Relaxed structures: W4SeS7

Biaxial strain was applied to W4SeS7 in the (100) plane. Positive strain is tensile. Indices refer to the conventional cell of the ordered crystal (Cm). On the hexagonal axes of the simpler crystal in which Se and S aren't told apart, (100) is of the type {0001}. The atoms and the rest of the lattice relaxed, so that the only stress is the imposed one.

W4SeS7 (Cm), -1% biaxial strain in the (100) plane, relaxed in r2SCAN+D3(BJ) (VASP):
{"group": "Cm", "cell": {"a": 25.69, "b": 3.152, "c": 5.456, "beta": 102.24}, "sites": [["S", "2a", 0.0616, 0, 0.3949], ["S", "2a", 0.0617, 0.5, 0.8948], ["S", "2a", 0.1865, 0.5, 0.02], ["S", "2a", 0.1866, 0, 0.5191], ["S", "2a", 0.3147, 0.5, 0.4817], ["S", "2a", 0.4388, 0, 0.1053], ["S", "2a", 0.4398, 0.5, 0.607], ["Se", "2a", 0.3081, 0, 0.975], ["W", "2a", 0.1241, 0.5, 0.2907], ["W", "2a", 0.1241, 0, 0.7905], ["W", "2a", 0.377, 0, 0.7084], ["W", "2a", 0.3771, 0.5, 0.2128]]}

W4SeS7 (Cm), -1% biaxial strain in the (100) plane, relaxed in PBE+D3(BJ) (VASP):
{"group": "Cm", "cell": {"a": 25.145, "b": 3.137, "c": 5.431, "beta": 102.46}, "sites": [["S", "2a", 0.0597, 0, 0.393], ["S", "2a", 0.0598, 0.5, 0.8929], ["S", "2a", 0.1885, 0.5, 0.0223], ["S", "2a", 0.1886, 0, 0.521], ["S", "2a", 0.3127, 0.5, 0.4795], ["S", "2a", 0.4408, 0, 0.1071], ["S", "2a", 0.4417, 0.5, 0.6089], ["Se", "2a", 0.3058, 0, 0.9726], ["W", "2a", 0.1241, 0.5, 0.2908], ["W", "2a", 0.1242, 0, 0.7906], ["W", "2a", 0.377, 0, 0.7084], ["W", "2a", 0.3771, 0.5, 0.2127]]}

W4SeS7 (Cm), -2% biaxial strain in the (100) plane, relaxed in r2SCAN+D3(BJ) (VASP):
{"group": "Cm", "cell": {"a": 25.775, "b": 3.12, "c": 5.401, "beta": 102.07}, "sites": [["S", "2a", 0.06, 0, 0.3929], ["S", "2a", 0.061, 0.5, 0.8945], ["S", "2a", 0.1855, 0, 0.5185], ["S", "2a", 0.3132, 0.5, 0.4807], ["S", "2a", 0.3133, 0, 0.9798], ["S", "2a", 0.4385, 0, 0.1054], ["S", "2a", 0.4386, 0.5, 0.6053], ["Se", "2a", 0.1921, 0.5, 0.0252], ["W", "2a", 0.1229, 0, 0.7875], ["W", "2a", 0.1229, 0.5, 0.2913], ["W", "2a", 0.3759, 0.5, 0.2095], ["W", "2a", 0.376, 0, 0.7093]]}

W4SeS7 (Cm), -2% biaxial strain in the (100) plane, relaxed in PBE+D3(BJ) (VASP):
{"group": "Cm", "cell": {"a": 25.215, "b": 3.106, "c": 5.376, "beta": 102.31}, "sites": [["S", "2a", 0.0594, 0, 0.7261], ["S", "2a", 0.0595, 0.5, 0.2264], ["S", "2a", 0.1887, 0.5, 0.3548], ["S", "2a", 0.1889, 0, 0.8563], ["S", "2a", 0.3125, 0.5, 0.1458], ["S", "2a", 0.4411, 0, 0.7747], ["S", "2a", 0.442, 0.5, 0.2748], ["Se", "2a", 0.3055, 0, 0.6388], ["W", "2a", 0.1241, 0.5, 0.9573], ["W", "2a", 0.1242, 0, 0.4578], ["W", "2a", 0.377, 0, 0.0455], ["W", "2a", 0.3771, 0.5, 0.5419]]}

W4SeS7 (Cm), -3% biaxial strain in the (100) plane, relaxed in r2SCAN+D3(BJ) (VASP):
{"group": "Cm", "cell": {"a": 25.862, "b": 3.088, "c": 5.346, "beta": 101.9}, "sites": [["S", "2a", 0.0612, 0, 0.3945], ["S", "2a", 0.0613, 0.5, 0.8944], ["S", "2a", 0.1869, 0.5, 0.0204], ["S", "2a", 0.187, 0, 0.5194], ["S", "2a", 0.3144, 0.5, 0.4813], ["S", "2a", 0.4393, 0, 0.1058], ["S", "2a", 0.4401, 0.5, 0.6072], ["Se", "2a", 0.3076, 0, 0.9746], ["W", "2a", 0.124, 0.5, 0.2907], ["W", "2a", 0.1241, 0, 0.7905], ["W", "2a", 0.3771, 0, 0.7089], ["W", "2a", 0.3771, 0.5, 0.2123]]}

W4SeS7 (Cm), -3% biaxial strain in the (100) plane, relaxed in PBE+D3(BJ) (VASP):
{"group": "Cm", "cell": {"a": 25.289, "b": 3.074, "c": 5.322, "beta": 102.13}, "sites": [["S", "2a", 0.0592, 0, 0.7259], ["S", "2a", 0.0593, 0.5, 0.2262], ["S", "2a", 0.189, 0.5, 0.3549], ["S", "2a", 0.1891, 0, 0.8565], ["S", "2a", 0.3122, 0.5, 0.1457], ["S", "2a", 0.4414, 0, 0.7749], ["S", "2a", 0.4422, 0.5, 0.275], ["Se", "2a", 0.3052, 0, 0.6385], ["W", "2a", 0.1241, 0.5, 0.9573], ["W", "2a", 0.1242, 0, 0.4578], ["W", "2a", 0.3771, 0, 0.0452], ["W", "2a", 0.3771, 0.5, 0.5422]]}

W4SeS7 (Cm), -3% biaxial strain in the (100) plane, other dimensions held, relaxed in r2SCAN+D3(BJ) (VASP):
{"group": "Cm", "cell": {"a": 25.564, "b": 3.088, "c": 5.346, "beta": 102.05}, "sites": [["S", "2a", 0.0605, 0, 0.3938], ["S", "2a", 0.0606, 0.5, 0.8937], ["S", "2a", 0.1876, 0.5, 0.0212], ["S", "2a", 0.1877, 0, 0.5201], ["S", "2a", 0.3136, 0.5, 0.4805], ["S", "2a", 0.44, 0, 0.1065], ["S", "2a", 0.4408, 0.5, 0.6079], ["Se", "2a", 0.3069, 0, 0.9738], ["W", "2a", 0.1241, 0.5, 0.2907], ["W", "2a", 0.1242, 0, 0.7905], ["W", "2a", 0.377, 0, 0.7089], ["W", "2a", 0.3771, 0.5, 0.2123]]}

W4SeS7 (Cm), -3% biaxial strain in the (100) plane, other dimensions held, relaxed in PBE+D3(BJ) (VASP):
{"group": "Cm", "cell": {"a": 25.039, "b": 3.074, "c": 5.322, "beta": 102.26}, "sites": [["S", "2a", 0.0572, 0, 0.3901], ["S", "2a", 0.058, 0.5, 0.8915], ["S", "2a", 0.1884, 0, 0.5217], ["S", "2a", 0.3103, 0.5, 0.478], ["S", "2a", 0.3104, 0, 0.9764], ["S", "2a", 0.4413, 0, 0.1082], ["S", "2a", 0.4414, 0.5, 0.6081], ["Se", "2a", 0.1954, 0.5, 0.0285], ["W", "2a", 0.1228, 0, 0.7878], ["W", "2a", 0.1229, 0.5, 0.2911], ["W", "2a", 0.3758, 0.5, 0.2094], ["W", "2a", 0.3759, 0, 0.7091]]}
